Relaxed structures: In3AlO6

Biaxial strain was applied to In3AlO6 in the (0001) plane. Positive strain is tensile. The atoms and the rest of the lattice relaxed, so that the only stress is the imposed one.

In3AlO6 (R3), -1.6% biaxial strain in the (0001) plane, relaxed in PBE (VASP):
{"group": "R3", "cell": {"a": 5.305, "c": 14.464}, "sites": [["Al", "3a", 0, 0, 0.8482], ["In", "3a", 0, 0, 0.1432], ["In", "3a", 0, 0, 0.356], ["In", "3a", 0, 0, 0.6365], ["O", "9b", 0.003, 0.6271, 0.5816], ["O", "9b", 0.0589, 0.3793, 0.4237]]}

In3AlO6 (R3), -0.8% biaxial strain in the (0001) plane, relaxed in PBE (VASP):
{"group": "R3", "cell": {"a": 5.348, "c": 14.362}, "sites": [["Al", "3a", 0, 0, 0.1514], ["In", "3a", 0, 0, 0.364], ["In", "3a", 0, 0, 0.6433], ["In", "3a", 0, 0, 0.8575], ["O", "9b", 0.0126, 0.2869, 0.243], ["O", "9b", 0.0421, 0.7061, 0.7516]]}

In3AlO6 (R3), +0.8% biaxial strain in the (0001) plane, relaxed in PBE (VASP):
{"group": "R3", "cell": {"a": 5.435, "c": 14.167}, "sites": [["Al", "3a", 0, 0, 0.8493], ["In", "3a", 0, 0, 0.1412], ["In", "3a", 0, 0, 0.358], ["In", "3a", 0, 0, 0.635], ["O", "9b", 0.0022, 0.6277, 0.5819], ["O", "9b", 0.0589, 0.3804, 0.4236]]}

In3AlO6 (R3), +1.6% biaxial strain in the (0001) plane, relaxed in PBE (VASP):
{"group": "R3", "cell": {"a": 5.478, "c": 14.074}, "sites": [["Al", "3a", 0, 0, 0.1503], ["In", "3a", 0, 0, 0.3654], ["In", "3a", 0, 0, 0.6415], ["In", "3a", 0, 0, 0.8595], ["O", "9b", 0.0116, 0.286, 0.2431], ["O", "9b", 0.0406, 0.7053, 0.7513]]}

In3AlO6 (R3), +1.6% biaxial strain in the (0001) plane, other dimensions held, relaxed in PBE (VASP):
{"group": "R3", "cell": {"a": 5.478, "c": 14.263}, "sites": [["Al", "3a", 0, 0, 0.1507], ["In", "3a", 0, 0, 0.3645], ["In", "3a", 0, 0, 0.6418], ["In", "3a", 0, 0, 0.8582], ["O", "9b", 0.0112, 0.2861, 0.2433], ["O", "9b", 0.0402, 0.705, 0.7517]]}
